Relaxed structures: C23H11F5O2S2

Hydrostatic pressure was applied to C23H11F5O2S2. The atoms and the lattice relaxed at each pressure.

C23H11F5O2S2 (P-1), relaxed in rVV10 (our DFT code):
{"group": "P-1", "cell": {"a": 8.144, "b": 9.82, "c": 12.36, "alpha": 111.81, "beta": 98.32, "gamma": 92.14}, "sites": [["C", "2i", 0.0027, 0.8857, 0.6228], ["C", "2i", 0.0052, 0.0556, 0.8232], ["C", "2i", 0.0454, 0.9859, 0.2981], ["C", "2i", 0.0867, 0.4843, 0.1445], ["C", "2i", 0.1047, 0.9655, 0.8628], ["C", "2i", 0.1053, 0.7915, 0.6586], ["C", "2i", 0.1506, 0.837, 0.7823], ["C", "2i", 0.1556, 0.6277, 0.4529], ["C", "2i", 0.1631, 0.6625, 0.5742], ["C", "2i", 0.229, 0.499, 0.398], ["C", "2i", 0.2582, 0.4092, 0.2724], ["C", "2i", 0.2597, 0.5749, 0.1826], ["C", "2i", 0.2919, 0.4315, 0.4746], ["C", "2i", 0.2958, 0.2627, 0.7529], ["C", "2i", 0.3281, 0.3415, 0.8753], ["C", "2i", 0.3371, 0.2799, 0.2888], ["C", "2i", 0.3585, 0.2967, 0.4072], ["C", "2i", 0.3632, 0.1294, 0.7028], ["C", "2i", 0.3959, 0.1527, 0.2145], ["C", "2i", 0.4293, 0.2859, 0.9479], ["C", "2i", 0.4634, 0.0677, 0.2751], ["C", "2i", 0.4663, 0.0723, 0.7743], ["C", "2i", 0.4988, 0.1538, 0.898], ["F", "2i", 0.0404, 0.8187, 0.1002], ["F", "2i", 0.0545, 0.1458, 0.4938], ["F", "2i", 0.1392, 0.8986, 0.3393], ["F", "2i", 0.1599, 0.0039, 0.9797], ["F", "2i", 0.2479, 0.7553, 0.8282], ["H", "2i", 0.0105, 0.4491, 0.8156], ["H", "2i", 0.0479, 0.4328, 0.0483], ["H", "2i", 0.1019, 0.6964, 0.4086], ["H", "2i", 0.2167, 0.3046, 0.6958], ["H", "2i", 0.2578, 0.6849, 0.2506], ["H", "2i", 0.2764, 0.4462, 0.9136], ["H", "2i", 0.3119, 0.5867, 0.1094], ["H", "2i", 0.3333, 0.0681, 0.6074], ["H", "2i", 0.3922, 0.1237, 0.1203], ["H", "2i", 0.4184, 0.8856, 0.0448], ["H", "2i", 0.455, 0.3462, 0.0435], ["O", "2i", 0.1087, 0.3652, 0.1861], ["O", "2i", 0.3671, 0.4885, 0.2296], ["S", "2i", 0.2651, 0.53, 0.6172], ["S", "2i", 0.4545, 0.1526, 0.4275]]}

C23H11F5O2S2 (P-1), at 0.5 GPa, relaxed in rVV10 (our DFT code):
{"group": "P-1", "cell": {"a": 8.04, "b": 9.743, "c": 12.218, "alpha": 111.56, "beta": 98.19, "gamma": 92.61}, "sites": [["C", "2i", 0.0008, 0.8867, 0.6229], ["C", "2i", 0.0033, 0.0588, 0.8246], ["C", "2i", 0.0478, 0.9841, 0.2981], ["C", "2i", 0.0845, 0.4853, 0.1455], ["C", "2i", 0.1039, 0.7926, 0.66], ["C", "2i", 0.1041, 0.9691, 0.8654], ["C", "2i", 0.1498, 0.8394, 0.7849], ["C", "2i", 0.1548, 0.6273, 0.4531], ["C", "2i", 0.162, 0.6626, 0.5756], ["C", "2i", 0.2293, 0.4982, 0.3987], ["C", "2i", 0.2597, 0.4087, 0.2723], ["C", "2i", 0.26, 0.5772, 0.1828], ["C", "2i", 0.2915, 0.2657, 0.7535], ["C", "2i", 0.293, 0.431, 0.4767], ["C", "2i", 0.3254, 0.3447, 0.877], ["C", "2i", 0.3395, 0.2793, 0.2894], ["C", "2i", 0.3592, 0.1319, 0.7026], ["C", "2i", 0.3608, 0.296, 0.409], ["C", "2i", 0.3987, 0.1517, 0.2144], ["C", "2i", 0.4283, 0.2889, 0.95], ["C", "2i", 0.4639, 0.0746, 0.7745], ["C", "2i", 0.4661, 0.0661, 0.2757], ["C", "2i", 0.4979, 0.1562, 0.8993], ["F", "2i", 0.0429, 0.8146, 0.099], ["F", "2i", 0.0567, 0.1457, 0.4951], ["F", "2i", 0.1421, 0.897, 0.3408], ["F", "2i", 0.1608, 0.0091, 0.9835], ["F", "2i", 0.2476, 0.7579, 0.8323], ["H", "2i", 0.0124, 0.4488, 0.8116], ["H", "2i", 0.0422, 0.4358, 0.0487], ["H", "2i", 0.1004, 0.6957, 0.4077], ["H", "2i", 0.2107, 0.3076, 0.6961], ["H", "2i", 0.2592, 0.6875, 0.2517], ["H", "2i", 0.2735, 0.4499, 0.9158], ["H", "2i", 0.3115, 0.5898, 0.1084], ["H", "2i", 0.3276, 0.0701, 0.6063], ["H", "2i", 0.3956, 0.123, 0.1195], ["H", "2i", 0.4179, 0.8834, 0.0433], ["H", "2i", 0.4551, 0.3494, 0.0466], ["O", "2i", 0.1087, 0.3632, 0.1846], ["O", "2i", 0.3696, 0.4904, 0.2295], ["S", "2i", 0.2656, 0.5308, 0.6202], ["S", "2i", 0.4575, 0.1511, 0.4296]]}

C23H11F5O2S2 (P-1), at 0.5 GPa, relaxed in r2SCAN+D3(BJ) (our DFT code):
{"group": "P-1", "cell": {"a": 8.038, "b": 9.732, "c": 12.239, "alpha": 111.87, "beta": 98.04, "gamma": 92.56}, "sites": [["C", "2i", 0.0011, 0.886, 0.6225], ["C", "2i", 0.0035, 0.0573, 0.8235], ["C", "2i", 0.0469, 0.985, 0.2983], ["C", "2i", 0.0881, 0.4864, 0.147], ["C", "2i", 0.1031, 0.9676, 0.8635], ["C", "2i", 0.1034, 0.7921, 0.6589], ["C", "2i", 0.149, 0.8384, 0.7829], ["C", "2i", 0.1544, 0.6279, 0.4524], ["C", "2i", 0.1614, 0.6625, 0.5741], ["C", "2i", 0.2283, 0.4991, 0.3974], ["C", "2i", 0.2591, 0.4093, 0.2714], ["C", "2i", 0.2632, 0.5767, 0.1847], ["C", "2i", 0.2911, 0.432, 0.4745], ["C", "2i", 0.2935, 0.2619, 0.7533], ["C", "2i", 0.3263, 0.3415, 0.8761], ["C", "2i", 0.3378, 0.2799, 0.288], ["C", "2i", 0.3588, 0.297, 0.407], ["C", "2i", 0.3609, 0.1285, 0.7029], ["C", "2i", 0.3977, 0.1527, 0.2137], ["C", "2i", 0.4281, 0.2864, 0.9487], ["C", "2i", 0.4647, 0.0721, 0.7745], ["C", "2i", 0.4648, 0.0683, 0.2751], ["C", "2i", 0.4978, 0.1541, 0.8986], ["F", "2i", 0.0418, 0.8176, 0.1008], ["F", "2i", 0.0553, 0.1457, 0.4934], ["F", "2i", 0.139, 0.8983, 0.3395], ["F", "2i", 0.1582, 0.0064, 0.9797], ["F", "2i", 0.245, 0.7581, 0.8291], ["H", "2i", 0.0079, 0.4472, 0.8101], ["H", "2i", 0.0466, 0.4379, 0.0508], ["H", "2i", 0.1007, 0.6965, 0.4081], ["H", "2i", 0.2136, 0.3033, 0.6961], ["H", "2i", 0.2627, 0.6868, 0.2536], ["H", "2i", 0.2745, 0.4464, 0.9145], ["H", "2i", 0.3152, 0.5893, 0.1112], ["H", "2i", 0.3301, 0.0662, 0.6073], ["H", "2i", 0.3952, 0.1233, 0.1194], ["H", "2i", 0.4187, 0.885, 0.0444], ["H", "2i", 0.4547, 0.3474, 0.0446], ["O", "2i", 0.1109, 0.3651, 0.1846], ["O", "2i", 0.3691, 0.4892, 0.23], ["S", "2i", 0.2632, 0.5308, 0.6169], ["S", "2i", 0.4549, 0.1535, 0.4272]]}

C23H11F5O2S2 (P-1), at 1 GPa, relaxed in rVV10 (our DFT code):
{"group": "P-1", "cell": {"a": 7.956, "b": 9.682, "c": 12.106, "alpha": 111.38, "beta": 98.2, "gamma": 92.93}, "sites": [["C", "2i", 0.0009, 0.1126, 0.3772], ["C", "2i", 0.0013, 0.0613, 0.8254], ["C", "2i", 0.0502, 0.9828, 0.2983], ["C", "2i", 0.083, 0.4859, 0.1462], ["C", "2i", 0.1028, 0.7934, 0.6612], ["C", "2i", 0.1034, 0.9722, 0.8674], ["C", "2i", 0.1491, 0.8414, 0.7872], ["C", "2i", 0.1541, 0.6269, 0.4536], ["C", "2i", 0.1615, 0.6628, 0.5771], ["C", "2i", 0.2294, 0.4978, 0.3996], ["C", "2i", 0.2606, 0.5787, 0.1827], ["C", "2i", 0.261, 0.4085, 0.2727], ["C", "2i", 0.2877, 0.2679, 0.7544], ["C", "2i", 0.2937, 0.4306, 0.4787], ["C", "2i", 0.3235, 0.3468, 0.8789], ["C", "2i", 0.342, 0.2793, 0.2903], ["C", "2i", 0.3553, 0.1339, 0.7023], ["C", "2i", 0.363, 0.2956, 0.411], ["C", "2i", 0.4017, 0.1517, 0.2151], ["C", "2i", 0.4283, 0.2904, 0.952], ["C", "2i", 0.4618, 0.076, 0.7742], ["C", "2i", 0.4687, 0.0653, 0.2769], ["C", "2i", 0.4978, 0.1573, 0.9001], ["F", "2i", 0.0456, 0.8116, 0.0982], ["F", "2i", 0.0584, 0.1457, 0.4963], ["F", "2i", 0.1451, 0.896, 0.3425], ["F", "2i", 0.1616, 0.0136, 0.9866], ["F", "2i", 0.2474, 0.7602, 0.836], ["H", "2i", 0.0136, 0.4489, 0.8084], ["H", "2i", 0.0375, 0.4378, 0.0489], ["H", "2i", 0.0997, 0.6953, 0.4073], ["H", "2i", 0.2051, 0.3101, 0.6971], ["H", "2i", 0.2606, 0.6899, 0.2515], ["H", "2i", 0.2716, 0.4524, 0.9184], ["H", "2i", 0.3116, 0.5909, 0.1071], ["H", "2i", 0.3221, 0.0719, 0.6054], ["H", "2i", 0.3993, 0.1236, 0.1196], ["H", "2i", 0.4163, 0.8829, 0.0426], ["H", "2i", 0.4566, 0.3509, 0.0493], ["O", "2i", 0.1091, 0.3616, 0.1836], ["O", "2i", 0.3719, 0.4922, 0.2302], ["S", "2i", 0.2655, 0.531, 0.6231], ["S", "2i", 0.4604, 0.15, 0.4319]]}

C23H11F5O2S2 (P-1), at 1 GPa, relaxed in HSE06+D3(BJ) (our DFT code):
{"group": "P-1", "cell": {"a": 7.999, "b": 9.689, "c": 12.231, "alpha": 111.91, "beta": 98.68, "gamma": 92.19}, "sites": [["C", "2i", 0.0013, 0.8858, 0.6225], ["C", "2i", 0.0043, 0.0572, 0.8233], ["C", "2i", 0.0469, 0.985, 0.2985], ["C", "2i", 0.0877, 0.4856, 0.1474], ["C", "2i", 0.1042, 0.792, 0.6593], ["C", "2i", 0.1047, 0.9671, 0.8635], ["C", "2i", 0.1505, 0.8375, 0.7831], ["C", "2i", 0.1557, 0.6284, 0.4535], ["C", "2i", 0.1626, 0.6618, 0.5745], ["C", "2i", 0.2298, 0.4989, 0.3984], ["C", "2i", 0.26, 0.4096, 0.2723], ["C", "2i", 0.2632, 0.5755, 0.185], ["C", "2i", 0.2926, 0.4314, 0.4752], ["C", "2i", 0.2926, 0.2663, 0.7539], ["C", "2i", 0.327, 0.3452, 0.8767], ["C", "2i", 0.3398, 0.2796, 0.2892], ["C", "2i", 0.3597, 0.1324, 0.7029], ["C", "2i", 0.361, 0.2958, 0.4074], ["C", "2i", 0.3992, 0.1515, 0.2148], ["C", "2i", 0.4297, 0.2889, 0.9489], ["C", "2i", 0.4639, 0.0748, 0.7741], ["C", "2i", 0.4659, 0.0667, 0.2762], ["C", "2i", 0.499, 0.1562, 0.898], ["F", "2i", 0.0411, 0.8183, 0.1012], ["F", "2i", 0.0553, 0.1457, 0.493], ["F", "2i", 0.1399, 0.8986, 0.3397], ["F", "2i", 0.1601, 0.0056, 0.9794], ["F", "2i", 0.2463, 0.7565, 0.829], ["H", "2i", 0.0084, 0.4471, 0.8102], ["H", "2i", 0.0446, 0.437, 0.051], ["H", "2i", 0.1021, 0.6978, 0.4092], ["H", "2i", 0.212, 0.3089, 0.6971], ["H", "2i", 0.2628, 0.687, 0.2526], ["H", "2i", 0.2752, 0.4505, 0.9156], ["H", "2i", 0.3144, 0.5866, 0.111], ["H", "2i", 0.3282, 0.0708, 0.607], ["H", "2i", 0.3961, 0.1222, 0.1204], ["H", "2i", 0.4166, 0.8839, 0.0453], ["H", "2i", 0.4574, 0.3493, 0.0451], ["O", "2i", 0.1112, 0.3659, 0.186], ["O", "2i", 0.3689, 0.4895, 0.2319], ["S", "2i", 0.264, 0.5295, 0.6169], ["S", "2i", 0.457, 0.1514, 0.4275]]}

C23H11F5O2S2 (P-1), at 1 GPa, relaxed in LDA (CP2K):
{"group": "P-1", "cell": {"a": 7.746, "b": 9.446, "c": 12.006, "alpha": 111.7, "beta": 98.08, "gamma": 94.18}, "sites": [["C", "2i", 0.0012, 0.9375, 0.1752], ["C", "2i", 0.0031, 0.1124, 0.3795], ["C", "2i", 0.0514, 0.981, 0.2994], ["C", "2i", 0.0921, 0.4873, 0.144], ["C", "2i", 0.1007, 0.7927, 0.6582], ["C", "2i", 0.1008, 0.9717, 0.8659], ["C", "2i", 0.147, 0.8401, 0.7842], ["C", "2i", 0.1501, 0.6239, 0.4496], ["C", "2i", 0.16, 0.6615, 0.5738], ["C", "2i", 0.2274, 0.4943, 0.3959], ["C", "2i", 0.2609, 0.4047, 0.2699], ["C", "2i", 0.2747, 0.5829, 0.188], ["C", "2i", 0.284, 0.2761, 0.7592], ["C", "2i", 0.2949, 0.4288, 0.4759], ["C", "2i", 0.3154, 0.3532, 0.8847], ["C", "2i", 0.3395, 0.2734, 0.2867], ["C", "2i", 0.3537, 0.1417, 0.706], ["C", "2i", 0.3636, 0.2919, 0.4081], ["C", "2i", 0.4, 0.1449, 0.2114], ["C", "2i", 0.4183, 0.2949, 0.9576], ["C", "2i", 0.4581, 0.0819, 0.7777], ["C", "2i", 0.4702, 0.0596, 0.2739], ["C", "2i", 0.4901, 0.1616, 0.9046], ["F", "2i", 0.0489, 0.8106, 0.0983], ["F", "2i", 0.0603, 0.145, 0.4982], ["F", "2i", 0.1439, 0.8922, 0.3425], ["F", "2i", 0.1588, 0.0112, 0.9844], ["F", "2i", 0.2467, 0.759, 0.8317], ["H", "2i", 0.0089, 0.4464, 0.8132], ["H", "2i", 0.0508, 0.4401, 0.0444], ["H", "2i", 0.0917, 0.6922, 0.4026], ["H", "2i", 0.2029, 0.3211, 0.7014], ["H", "2i", 0.2612, 0.46, 0.9258], ["H", "2i", 0.2743, 0.6956, 0.2604], ["H", "2i", 0.3243, 0.0808, 0.607], ["H", "2i", 0.3339, 0.6018, 0.1158], ["H", "2i", 0.3959, 0.1148, 0.1144], ["H", "2i", 0.424, 0.8803, 0.0377], ["H", "2i", 0.4432, 0.3547, 0.0568], ["O", "2i", 0.1103, 0.3595, 0.1782], ["O", "2i", 0.3804, 0.4917, 0.2328], ["S", "2i", 0.2686, 0.5323, 0.62], ["S", "2i", 0.464, 0.1468, 0.4284]]}

C23H11F5O2S2 (P-1), at 1.5 GPa, relaxed in rVV10 (our DFT code):
{"group": "P-1", "cell": {"a": 7.855, "b": 9.662, "c": 12.003, "alpha": 110.96, "beta": 98.08, "gamma": 93.1}, "sites": [["C", "2i", 0.0006, 0.9367, 0.1746], ["C", "2i", 0.0029, 0.1111, 0.3774], ["C", "2i", 0.0529, 0.9813, 0.299], ["C", "2i", 0.0768, 0.4846, 0.145], ["C", "2i", 0.1017, 0.7953, 0.6621], ["C", "2i", 0.1033, 0.9747, 0.8684], ["C", "2i", 0.1491, 0.8437, 0.7886], ["C", "2i", 0.1525, 0.6279, 0.4539], ["C", "2i", 0.1603, 0.6643, 0.5783], ["C", "2i", 0.2284, 0.4987, 0.4004], ["C", "2i", 0.2564, 0.5772, 0.1787], ["C", "2i", 0.2591, 0.4093, 0.273], ["C", "2i", 0.289, 0.269, 0.7545], ["C", "2i", 0.2938, 0.432, 0.4806], ["C", "2i", 0.3263, 0.3469, 0.8796], ["C", "2i", 0.3416, 0.2805, 0.2915], ["C", "2i", 0.3555, 0.1345, 0.7019], ["C", "2i", 0.3636, 0.2967, 0.4129], ["C", "2i", 0.4009, 0.153, 0.2156], ["C", "2i", 0.4309, 0.2888, 0.9527], ["C", "2i", 0.4622, 0.0752, 0.7738], ["C", "2i", 0.4691, 0.0664, 0.278], ["C", "2i", 0.4994, 0.1551, 0.9003], ["F", "2i", 0.0484, 0.8099, 0.0983], ["F", "2i", 0.061, 0.1446, 0.4973], ["F", "2i", 0.1496, 0.8951, 0.3441], ["F", "2i", 0.1624, 0.0167, 0.9882], ["F", "2i", 0.2487, 0.763, 0.8384], ["H", "2i", 0.0201, 0.4496, 0.8088], ["H", "2i", 0.0287, 0.4351, 0.0476], ["H", "2i", 0.0978, 0.696, 0.4066], ["H", "2i", 0.2063, 0.3126, 0.6973], ["H", "2i", 0.2571, 0.6894, 0.246], ["H", "2i", 0.276, 0.4532, 0.9194], ["H", "2i", 0.3066, 0.5868, 0.1011], ["H", "2i", 0.3211, 0.0734, 0.6046], ["H", "2i", 0.3977, 0.1253, 0.1195], ["H", "2i", 0.4153, 0.8868, 0.0425], ["H", "2i", 0.4599, 0.3483, 0.0505], ["O", "2i", 0.1045, 0.3615, 0.1844], ["O", "2i", 0.3703, 0.4925, 0.2283], ["S", "2i", 0.2658, 0.533, 0.6257], ["S", "2i", 0.4621, 0.1508, 0.434]]}

C23H11F5O2S2 (P-1), at 1.5 GPa, relaxed in LDA (CP2K):
{"group": "P-1", "cell": {"a": 7.683, "b": 9.409, "c": 11.918, "alpha": 111.6, "beta": 98.15, "gamma": 94.42}, "sites": [["C", "2i", 0.0019, 0.9356, 0.1741], ["C", "2i", 0.004, 0.1119, 0.3792], ["C", "2i", 0.0527, 0.98, 0.2993], ["C", "2i", 0.0911, 0.488, 0.1453], ["C", "2i", 0.0999, 0.7931, 0.6595], ["C", "2i", 0.1008, 0.9739, 0.868], ["C", "2i", 0.1466, 0.8414, 0.7865], ["C", "2i", 0.15, 0.6236, 0.4503], ["C", "2i", 0.1595, 0.6614, 0.5752], ["C", "2i", 0.2277, 0.4937, 0.3969], ["C", "2i", 0.2626, 0.4048, 0.2706], ["C", "2i", 0.2753, 0.5845, 0.1888], ["C", "2i", 0.2804, 0.2772, 0.7599], ["C", "2i", 0.2951, 0.4281, 0.4778], ["C", "2i", 0.3138, 0.3543, 0.8862], ["C", "2i", 0.342, 0.2736, 0.2878], ["C", "2i", 0.3504, 0.1427, 0.7057], ["C", "2i", 0.365, 0.2913, 0.4099], ["C", "2i", 0.4028, 0.145, 0.212], ["C", "2i", 0.4188, 0.296, 0.9592], ["C", "2i", 0.4565, 0.0829, 0.7775], ["C", "2i", 0.472, 0.0588, 0.2748], ["C", "2i", 0.4906, 0.1626, 0.9052], ["F", "2i", 0.0497, 0.808, 0.0972], ["F", "2i", 0.0609, 0.145, 0.4989], ["F", "2i", 0.1451, 0.8915, 0.3435], ["F", "2i", 0.16, 0.0148, 0.9874], ["F", "2i", 0.2463, 0.7603, 0.8351], ["H", "2i", 0.0097, 0.4467, 0.8095], ["H", "2i", 0.0467, 0.4426, 0.0454], ["H", "2i", 0.0923, 0.6922, 0.4027], ["H", "2i", 0.1973, 0.3219, 0.702], ["H", "2i", 0.2591, 0.4611, 0.9278], ["H", "2i", 0.2756, 0.6978, 0.2613], ["H", "2i", 0.3192, 0.0815, 0.6061], ["H", "2i", 0.334, 0.6031, 0.1156], ["H", "2i", 0.4001, 0.1158, 0.1146], ["H", "2i", 0.4217, 0.8794, 0.0372], ["H", "2i", 0.4453, 0.3561, 0.0591], ["O", "2i", 0.1115, 0.3583, 0.1774], ["O", "2i", 0.3828, 0.4938, 0.2341], ["S", "2i", 0.2681, 0.5321, 0.6225], ["S", "2i", 0.4651, 0.1455, 0.4303]]}

C23H11F5O2S2 (P-1), at 2 GPa, relaxed in rVV10 (our DFT code):
{"group": "P-1", "cell": {"a": 7.83, "b": 9.586, "c": 11.937, "alpha": 111.11, "beta": 98.18, "gamma": 93.52}, "sites": [["C", "2i", 0.0017, 0.9351, 0.173], ["C", "2i", 0.0034, 0.1116, 0.377], ["C", "2i", 0.0537, 0.9809, 0.2985], ["C", "2i", 0.0819, 0.4865, 0.1473], ["C", "2i", 0.1009, 0.7947, 0.6633], ["C", "2i", 0.1024, 0.9767, 0.8707], ["C", "2i", 0.1477, 0.8443, 0.7908], ["C", "2i", 0.1534, 0.6264, 0.4544], ["C", "2i", 0.1601, 0.663, 0.5794], ["C", "2i", 0.2296, 0.4966, 0.401], ["C", "2i", 0.2625, 0.5813, 0.1828], ["C", "2i", 0.2636, 0.4082, 0.2736], ["C", "2i", 0.2809, 0.271, 0.7561], ["C", "2i", 0.2944, 0.4297, 0.4819], ["C", "2i", 0.3195, 0.3497, 0.8822], ["C", "2i", 0.346, 0.279, 0.2921], ["C", "2i", 0.3492, 0.1369, 0.7022], ["C", "2i", 0.366, 0.2947, 0.4141], ["C", "2i", 0.406, 0.1511, 0.216], ["C", "2i", 0.4277, 0.2928, 0.9552], ["C", "2i", 0.4587, 0.0786, 0.774], ["C", "2i", 0.4724, 0.0636, 0.2785], ["C", "2i", 0.4975, 0.1593, 0.9015], ["F", "2i", 0.05, 0.8074, 0.0967], ["F", "2i", 0.0603, 0.1456, 0.4979], ["F", "2i", 0.1489, 0.8944, 0.3447], ["F", "2i", 0.1625, 0.0202, 0.9913], ["F", "2i", 0.2465, 0.7631, 0.8414], ["H", "2i", 0.0143, 0.4497, 0.8038], ["H", "2i", 0.0319, 0.4404, 0.0492], ["H", "2i", 0.0996, 0.6951, 0.4068], ["H", "2i", 0.195, 0.3132, 0.699], ["H", "2i", 0.2633, 0.6939, 0.2515], ["H", "2i", 0.2671, 0.4554, 0.9227], ["H", "2i", 0.3134, 0.5925, 0.1055], ["H", "2i", 0.3134, 0.0746, 0.6043], ["H", "2i", 0.405, 0.1238, 0.1196], ["H", "2i", 0.4142, 0.8815, 0.0416], ["H", "2i", 0.4584, 0.3532, 0.0537], ["O", "2i", 0.1109, 0.3591, 0.1818], ["O", "2i", 0.3766, 0.496, 0.2323], ["S", "2i", 0.2651, 0.5315, 0.6275], ["S", "2i", 0.4639, 0.1478, 0.4352]]}

C23H11F5O2S2 (P-1), at 2 GPa, relaxed in r2SCAN+D3(BJ) (our DFT code):
{"group": "P-1", "cell": {"a": 7.808, "b": 9.557, "c": 11.937, "alpha": 111.31, "beta": 98.12, "gamma": 93.52}, "sites": [["C", "2i", 0.0013, 0.9364, 0.174], ["C", "2i", 0.0033, 0.1121, 0.3775], ["C", "2i", 0.0528, 0.9816, 0.2988], ["C", "2i", 0.085, 0.4873, 0.1478], ["C", "2i", 0.1005, 0.7942, 0.6621], ["C", "2i", 0.1017, 0.975, 0.8691], ["C", "2i", 0.1471, 0.8432, 0.789], ["C", "2i", 0.1529, 0.6269, 0.4535], ["C", "2i", 0.1597, 0.6629, 0.5779], ["C", "2i", 0.229, 0.4974, 0.3997], ["C", "2i", 0.263, 0.4089, 0.2725], ["C", "2i", 0.2656, 0.581, 0.1843], ["C", "2i", 0.2826, 0.2685, 0.7557], ["C", "2i", 0.293, 0.4304, 0.4799], ["C", "2i", 0.32, 0.3475, 0.8811], ["C", "2i", 0.3439, 0.2792, 0.2907], ["C", "2i", 0.3507, 0.1345, 0.7024], ["C", "2i", 0.3641, 0.2952, 0.4122], ["C", "2i", 0.4046, 0.1516, 0.215], ["C", "2i", 0.4267, 0.291, 0.9541], ["C", "2i", 0.459, 0.0767, 0.7742], ["C", "2i", 0.4711, 0.0649, 0.2777], ["C", "2i", 0.4966, 0.1578, 0.9011], ["F", "2i", 0.0487, 0.8098, 0.0985], ["F", "2i", 0.0596, 0.1455, 0.4965], ["F", "2i", 0.146, 0.8953, 0.3437], ["F", "2i", 0.1605, 0.0171, 0.9879], ["F", "2i", 0.2444, 0.763, 0.8385], ["H", "2i", 0.0111, 0.4482, 0.8042], ["H", "2i", 0.0364, 0.4419, 0.0501], ["H", "2i", 0.0994, 0.6957, 0.4068], ["H", "2i", 0.1978, 0.3103, 0.6985], ["H", "2i", 0.2667, 0.693, 0.2534], ["H", "2i", 0.2675, 0.4529, 0.9212], ["H", "2i", 0.3159, 0.0719, 0.6049], ["H", "2i", 0.3172, 0.5928, 0.108], ["H", "2i", 0.404, 0.1237, 0.1191], ["H", "2i", 0.4159, 0.8827, 0.0421], ["H", "2i", 0.4568, 0.3517, 0.0521], ["O", "2i", 0.1123, 0.3608, 0.1817], ["O", "2i", 0.3763, 0.4952, 0.2327], ["S", "2i", 0.2635, 0.5315, 0.6244], ["S", "2i", 0.4613, 0.1493, 0.4329]]}

C23H11F5O2S2 (P-1), at 2 GPa, relaxed in LDA (CP2K):
{"group": "P-1", "cell": {"a": 7.625, "b": 9.379, "c": 11.844, "alpha": 111.56, "beta": 98.04, "gamma": 94.65}, "sites": [["C", "2i", 0.005, 0.9329, 0.1739], ["C", "2i", 0.0059, 0.1112, 0.3794], ["C", "2i", 0.0556, 0.9788, 0.2998], ["C", "2i", 0.0909, 0.4883, 0.1463], ["C", "2i", 0.0984, 0.7946, 0.6606], ["C", "2i", 0.0993, 0.978, 0.8694], ["C", "2i", 0.1451, 0.8445, 0.7883], ["C", "2i", 0.1491, 0.6233, 0.451], ["C", "2i", 0.1584, 0.6621, 0.5766], ["C", "2i", 0.2276, 0.4933, 0.3981], ["C", "2i", 0.2636, 0.4044, 0.2714], ["C", "2i", 0.2767, 0.5852, 0.1893], ["C", "2i", 0.2785, 0.2791, 0.7609], ["C", "2i", 0.2955, 0.4284, 0.4799], ["C", "2i", 0.3127, 0.3557, 0.8879], ["C", "2i", 0.3436, 0.2734, 0.2891], ["C", "2i", 0.3485, 0.1445, 0.7056], ["C", "2i", 0.3666, 0.2915, 0.412], ["C", "2i", 0.4047, 0.1447, 0.2129], ["C", "2i", 0.4186, 0.2968, 0.9606], ["C", "2i", 0.4552, 0.0839, 0.7771], ["C", "2i", 0.4739, 0.0583, 0.276], ["C", "2i", 0.4903, 0.1632, 0.9056], ["F", "2i", 0.0546, 0.8052, 0.0975], ["F", "2i", 0.0624, 0.1455, 0.5], ["F", "2i", 0.1486, 0.8909, 0.3453], ["F", "2i", 0.1597, 0.0208, 0.9895], ["F", "2i", 0.2454, 0.7641, 0.8379], ["H", "2i", 0.0098, 0.4469, 0.8067], ["H", "2i", 0.0446, 0.4439, 0.0461], ["H", "2i", 0.0916, 0.6916, 0.4026], ["H", "2i", 0.1947, 0.3243, 0.7032], ["H", "2i", 0.2579, 0.4627, 0.9303], ["H", "2i", 0.2774, 0.6991, 0.2619], ["H", "2i", 0.3166, 0.0835, 0.6054], ["H", "2i", 0.3356, 0.6031, 0.1152], ["H", "2i", 0.4025, 0.1157, 0.1151], ["H", "2i", 0.4214, 0.8796, 0.0371], ["H", "2i", 0.4458, 0.3565, 0.0612], ["O", "2i", 0.1123, 0.3571, 0.1771], ["O", "2i", 0.3851, 0.495, 0.2355], ["S", "2i", 0.268, 0.5337, 0.6252], ["S", "2i", 0.4675, 0.1454, 0.4324]]}
